CaNiBO4 (Ccc2)

The starting structure is that of CaGaBO4 (Ccc2), with Ga replaced by Ni.

Method
VASP relaxed the atoms and the lattice in PBE+U, with PBE PAW potentials (B, O, Ca_pv, Ni_pv), a 520 eV cutoff, Gaussian smearing of 0.05 eV, U = 6.2 eV on Ni d and 3×3×4 k-points along the computed cell's own vectors. r2SCAN was run once at that geometry, with no U, from the same starting spins. The spins are collinear and spin–orbit coupling is left out, so no moment has an orbital part. An atom's moment is the part within a sphere round it, so the atoms' moments needn't add up to the cell's. In a test, such moments on V to Ni lay typically 0.2 to 0.4 μB from measured ordered moments. In a test, a search of spin orders like the one below ended with antiparallel spins for three in four known antiferromagnets, and with parallel ones for seven in eight ferromagnets.

Computing times, on virtual CPUs of a shared server
Method | k-points | Work | Runs | Total CPU time
PBE+U (VASP) | 3×3×4 | 1 cell of 28 atoms, relaxed | 16 | 12 h
r2SCAN (VASP) | 3×3×4 | 1 cell of 28 atoms, fixed geometry | 1 | 92 min
A total includes any relaxation, mostly from another method's geometry, and further runs for band edges, spin states, other properties or references, whose cells and meshes can differ.

The PBE+U formation energy is against the pure elements, each relaxed by the same method but with no U on Ni. It includes the fitted corrections of Wang et al. (2021) that the Materials Project uses: −0.687 eV for each O and −2.541 eV for each Ni. In a test on known compounds, such values lay typically 0.05 eV per atom from measured enthalpies, and over 0.18 in one case of ten. It doesn't show whether the crystal is stable against other compounds.

Structure
The crystal is orthorhombic (Ccc2). Its 28-atom cell in fractional coordinates:
a, b, c = 8.825, 8.825, 5.814 Å; α, β, γ = 90°, 90°, 122.26°
B 0.1346 0.348 0.1395
B 0.652 0.8654 0.6395
B 0.8654 0.652 0.1395
B 0.348 0.1346 0.6395
O 0.7141 0.9702 0.8367
O 0.5688 0.6836 0.673
O 0.3018 0.7654 0.1199
O 0.6836 0.5688 0.173
O 0.4312 0.3164 0.673
O 0.0637 0.3274 0.9201
O 0.2346 0.6982 0.6199
O 0.7654 0.3018 0.6199
O 0.6726 0.9363 0.4201
O 0.0298 0.2859 0.3367
O 0.9363 0.6726 0.9201
O 0.6982 0.2346 0.1199
O 0.9702 0.7141 0.3367
O 0.2859 0.0298 0.8367
O 0.3164 0.4312 0.173
O 0.3274 0.0637 0.4201
Ca 0.5484 0.7327 0.1031
Ca 0.2673 0.4516 0.6031
Ca 0.4516 0.2673 0.1031
Ca 0.7327 0.5484 0.6031
Ni 0.784 0.1847 0.3737
Ni 0.1847 0.784 0.8737
Ni 0.8153 0.216 0.8737
Ni 0.216 0.8153 0.3737

Spin moments in μB, in the same order of atoms:
PBE+U: 0.00 0.00 0.00 0.00 −0.13 0.00 −0.01 0.00 0.00 −0.12 0.01 −0.01 0.12 0.13 0.12 0.01 −0.13 0.13 0.00 −0.12 0.00 0.00 0.00 0.00 2.06 2.06 −2.06 −2.06
r2SCAN: 0.00 0.00 0.00 0.00 −0.16 0.00 −0.01 0.00 0.00 −0.15 0.01 −0.01 0.15 0.16 0.15 0.01 −0.16 0.16 0.00 −0.15 0.00 0.00 0.00 0.00 1.85 1.85 −1.85 −1.85

Results
Property | Method and value
Net spin moment of the 28-atom cell | PBE+U gives 0.00 μB, r2SCAN gives 0.00 μB
Formation energy | PBE+U gives −2.355 eV/atom
Volume | PBE+U gives 13.68 Å³ per atom

In PBE+U the state given has antiparallel spins that cancel, and a gap at the computed k-points. Its spins started with sizes of 3 μB on Ni. The crystal was first relaxed from a start with parallel spins, and two other patterns of signs were then tried at that geometry. The lower lay 63 meV per atom of Ni below the first state, so it was relaxed in its turn and is the one given. The first had parallel spins, with a net moment of 12.00 μB for this cell. An order that wasn't tried may lie lower. The relaxation kept the symmetry of the atoms and their starting spins. Any distortions of under 0.02 Å were then averaged out.